Relaxed structures: In5Ga3As8

In In5Ga3As8, one Ga atom in 6 was replaced by Cd or Hg. All runs used one cell of 32 atoms, in which the atoms and the lattice relaxed.

In5Ga3As8 (R3), relaxed in HSE06:
{"group": "R3", "cell": {"a": 10.316, "c": 12.552}, "sites": [["As", "3a", 0, 0, 0.1437], ["As", "3a", 0, 0, 0.8685], ["As", "9b", 0.0339, 0.7664, 0.6145], ["As", "9b", 0.0751, 0.4017, 0.0462], ["Ga", "9b", 0.1085, 0.3995, 0.5535], ["In", "3a", 0, 0, 0.3506], ["In", "3a", 0, 0, 0.6604], ["In", "9b", 0.0488, 0.7755, 0.1114]]}

Cd substituting for Ga in In5Ga3As8 (R3), 1 in 6, relaxed in r2SCAN:
32
Lattice="5.1276 -2.961 8.3986 -5.1855 -3.0154 8.4149 -0.0182 -6.0004 -8.4153" pbc="T T T"
As -0.005 -6.01 -6.672
In -0.038 -6.027 -4.06
As 1.564 -8.072 -0.685
As -2.587 -6.256 -0.645
As 1.085 -3.638 -0.617
In -0.002 -5.986 -0.08
In 2.538 -9.426 1.393
In -4.273 -6.551 1.414
In 1.668 -2.033 1.388
As -0.061 -5.99 2.547
Ga 2.485 -5.644 2.727
Ga -1.002 -8.386 2.76
Ga -1.683 -3.989 2.832
As 0.969 -9.578 3.537
As 2.549 -3.34 3.527
As -3.667 -5.148 3.6
As 3.684 -6.715 4.654
As -2.522 -8.93 4.767
As -1.292 -2.398 4.799
In 1.608 -7.999 5.585
In -2.607 -6.459 5.646
In 0.917 -3.55 5.624
As -0.035 -5.983 6.066
Cd 4.073 -5.302 6.908
Ga -1.621 -9.923 6.953
Ga -2.633 -2.539 6.975
In -0.054 -5.982 8.691
As -1.371 -8.36 8.971
As -1.448 -3.645 8.986
As 2.597 -5.941 9.093
In -0.058 -5.973 12.534
As 0.003 -5.857 15.151

Cd substituting for Ga in In5Ga3As8 (R3), 1 in 6, relaxed in PBEsol:
32
Lattice="5.0969 -2.9465 8.337 -5.1422 -2.9976 8.3469 -0.0216 -5.9582 -8.347" pbc="T T T"
As -0.004 -5.962 -6.665
In -0.039 -5.988 -4.04
As 1.538 -8.029 -0.663
As -2.567 -6.183 -0.626
As 1.082 -3.622 -0.601
In 0 -5.951 -0.035
In -4.282 -6.476 1.386
In 1.697 -2.002 1.371
As -0.058 -5.953 2.6
Ga -0.986 -8.331 2.745
Ga 2.466 -5.614 2.706
Ga -1.669 -3.971 2.816
As 0.991 -9.533 3.527
As 2.536 -3.304 3.51
As -3.664 -5.132 3.584
As 3.723 -6.635 4.604
As -2.498 -8.943 4.707
As -1.328 -2.355 4.741
In 1.639 -7.927 5.534
In -2.586 -6.467 5.59
In 0.884 -3.509 5.573
As -0.032 -5.946 5.998
Ga -1.597 -9.856 6.899
Cd 4.052 -5.271 6.859
Ga -2.609 -2.518 6.925
In -0.047 -5.941 8.634
As -1.416 -8.268 8.875
As -1.375 -3.587 8.892
As 2.594 -5.974 8.994
In 2.546 -3.452 9.72
In -0.048 -5.94 12.476
As 0.009 -5.836 15.106

Cd substituting for Ga in In5Ga3As8 (R3), 1 in 6, relaxed in HSE06:
32
Lattice="5.1224 -2.9642 8.3957 -5.1808 -3.0042 8.4175 -0.0054 -5.9835 -8.4119" pbc="T T T"
As 0.009 -6 -6.691
In -0.03 -6.009 -4.085
As 1.557 -8.062 -0.675
As -2.575 -6.211 -0.628
As 1.111 -3.639 -0.612
In 0.01 -5.971 -0.055
In 2.545 -9.422 1.387
In -4.28 -6.522 1.41
In 1.684 -2.027 1.383
As -0.056 -5.974 2.569
Ga 2.491 -5.629 2.732
Ga -0.979 -8.376 2.771
Ga -1.691 -3.984 2.838
As 0.999 -9.566 3.543
As 2.551 -3.315 3.536
As -3.68 -5.144 3.612
As 3.708 -6.7 4.647
As -2.516 -8.927 4.763
As -1.308 -2.377 4.796
In 1.631 -7.978 5.583
In -2.598 -6.457 5.644
In 0.897 -3.531 5.614
As -0.027 -5.974 6.049
Cd 4.092 -5.314 6.921
Ga -1.617 -9.903 6.959
Ga -2.628 -2.521 6.984
In -0.053 -5.968 8.669
As -1.379 -8.329 8.969
As -1.428 -3.632 8.98
As 2.59 -5.957 9.084
In -0.052 -5.964 12.555
As 0.001 -5.847 15.169

Hg substituting for Ga in In5Ga3As8 (R3), 1 in 6, relaxed in r2SCAN:
32
Lattice="5.1126 -2.9508 8.4002 -5.1968 -3.0116 8.4305 -0.0106 -6.0044 -8.4303" pbc="T T T"
As -0.01 -6.001 -6.673
In -0.028 -6.043 -4.064
As 1.552 -8.068 -0.693
As -2.606 -6.259 -0.649
As 1.12 -3.654 -0.608
In -0.022 -5.991 -0.083
In 2.525 -9.421 1.381
In -4.295 -6.54 1.409
In 1.657 -2.012 1.392
As -0.071 -5.986 2.543
Ga 2.473 -5.631 2.725
Ga -1.01 -8.383 2.762
Ga -1.681 -3.988 2.84
As 0.964 -9.572 3.53
As 2.538 -3.328 3.527
As -3.678 -5.135 3.593
As 3.674 -6.719 4.652
As -2.529 -8.922 4.77
As -1.287 -2.408 4.816
In 1.592 -7.99 5.579
In -2.621 -6.447 5.639
In 0.93 -3.563 5.637
As -0.05 -5.983 6.075
Hg 4.071 -5.291 6.891
Ga -1.647 -9.919 6.96
Ga -2.628 -2.543 6.989
In -0.065 -5.971 8.696
As -1.424 -8.333 8.969
As -1.46 -3.64 9.004
As 2.592 -5.931 9.093
In -0.081 -5.957 12.546
As -0.015 -5.841 15.159

Hg substituting for Ga in In5Ga3As8 (R3), 1 in 6, relaxed in PBEsol:
32
Lattice="5.0889 -2.9364 8.333 -5.154 -2.9942 8.3526 -0.0175 -5.9657 -8.3553" pbc="T T T"
As -0.014 -5.955 -6.666
In -0.033 -6.007 -4.041
As 1.528 -8.026 -0.671
As -2.588 -6.191 -0.632
As 1.128 -3.645 -0.586
In -0.022 -5.958 -0.043
In 1.687 -1.981 1.376
As -0.066 -5.951 2.591
Ga -0.992 -8.33 2.741
Ga 2.455 -5.603 2.702
Ga -1.669 -3.969 2.818
As 0.985 -9.532 3.517
As 2.528 -3.295 3.508
As -3.676 -5.117 3.571
As 3.717 -6.64 4.597
As -2.507 -8.935 4.703
As -1.32 -2.366 4.751
In 1.627 -7.922 5.521
In -2.598 -6.455 5.573
In 0.898 -3.522 5.583
As -0.045 -5.948 5.997
Hg 4.071 -5.272 6.844
Ga -1.62 -9.853 6.899
Ga -2.609 -2.52 6.929
In -0.055 -5.934 8.633
As -1.466 -8.243 8.863
As -1.386 -3.584 8.9
As 2.592 -5.963 8.984
In 0.781 -9.402 9.712
In 2.529 -3.445 9.715
In -0.07 -5.925 12.478
As -0.005 -5.821 15.105

Hg substituting for Ga in In5Ga3As8 (R3), 1 in 6, relaxed in HSE06:
32
Lattice="5.1318 -2.9665 8.4016 -5.1694 -3.0001 8.4131 -0.0101 -5.9799 -8.4121" pbc="T T T"
As 0.003 -5.995 -6.691
In -0.03 -6.006 -4.086
As 1.549 -8.064 -0.668
As -2.575 -6.201 -0.634
As 1.13 -3.643 -0.606
In 0.008 -5.97 -0.053
In 2.552 -9.426 1.385
In -4.284 -6.511 1.401
In 1.687 -2.022 1.388
As -0.052 -5.972 2.571
Ga 2.491 -5.62 2.736
Ga -0.966 -8.375 2.773
Ga -1.686 -3.98 2.837
As 1.01 -9.563 3.545
As 2.56 -3.308 3.539
As -3.677 -5.142 3.605
As 3.719 -6.692 4.651
As -2.507 -8.928 4.761
As -1.298 -2.378 4.796
In 1.641 -7.971 5.582
In -2.585 -6.455 5.633
In 0.913 -3.534 5.617
As -0.019 -5.971 6.044
Hg 4.131 -5.325 6.925
Ga -1.617 -9.896 6.964
Ga -2.616 -2.517 6.986
In -0.044 -5.965 8.663
As -1.371 -8.326 8.969
As -1.412 -3.626 8.98
As 2.6 -5.961 9.081
In -0.035 -5.962 12.567
As 0.016 -5.842 15.179
